Hexagonal BaSr2BPO3 from first principles

BaSr2BPO3 was derived from Sr3BPO3 (P63/mmc) by replacing 33.3% of the Sr by Ba in an ordered pattern.

We optimised the atoms and lattice with plane-wave r2SCAN in our DFT code, keeping the symmetry. We then ran G0W0@HSE06 (VASP) on the result. For comparison we relaxed it with PBEsol (our DFT code).

Computing times, on virtual CPUs of a shared AMD EPYC server
Method | k-points | One run
r2SCAN (our DFT code) | 5×5×2 | 56 s on 1 CPU
PBEsol (our DFT code) | 5×5×2 | 30 s on 1 CPU
r2SCAN+D3(BJ) (our DFT code) | 5×5×2 | 37 s on 1 CPU
MS-PBEl (VASP) | 5×5×2 | not given
HSE06 (VASP) | 3×3×1 | not given
HISS (our DFT code) | 3×3×1 | 46 s on 1 CPU
G0W0@HSE06 (VASP) | 3×3×1 | not given
evGW0@r2SCAN (VASP) | 3×3×1 | not given
One run is the wall time to compute the 16-atom cell from scratch, at fixed geometry with those k-points, plus any analysis of its bands, orbitals and charges, which differs between methods.

The G0W0@HSE06 k-mesh misses a band edge, which was reached by a step of 0.09 eV along the r2SCAN bands. The formation energy's elemental references include orthorhombic P.

The crystal is hexagonal (P63mc). Its primitive cell in POSCAR format:
BaSr2BPO3
1.0
5.3352 0 0
-2.6676 4.6204 0
0 0 13.0241
B O P Sr Ba
2 6 2 4 2
Direct
0.3333 0.6667 0.2546
0.6667 0.3333 0.7546
0.4827 0.9653 0.2544
0.5173 0.0347 0.7544
0.5173 0.4827 0.7544
0.4827 0.5173 0.2544
0.0347 0.5173 0.2544
0.9653 0.4827 0.7544
0 0 0.9957
0 0 0.4957
0 0 0.2516
0 0 0.7516
0.6667 0.3333 0.394
0.3333 0.6667 0.894
0.3333 0.6667 0.5911
0.6667 0.3333 0.0911

Property | r2SCAN | G0W0@HSE06 | PBEsol
Band gap (eV) | 2.60 | 3.79 | 2.13
Formation energy (eV/atom) | −2.552 | n/a | −2.369
Volume per atom (Å³) | 20.07 | n/a | 19.49
Mean static permittivity | 12.3 | n/a | 13.5

In r2SCAN the gap is indirect; the valence edge is mainly P p; the conduction edge is mainly Sr d and Ba d. The self-consistent evGW0@r2SCAN in the program VASP gives a band gap of 3.69 eV.

At 0 K, r2SCAN finds no imaginary vibration at the zone centre.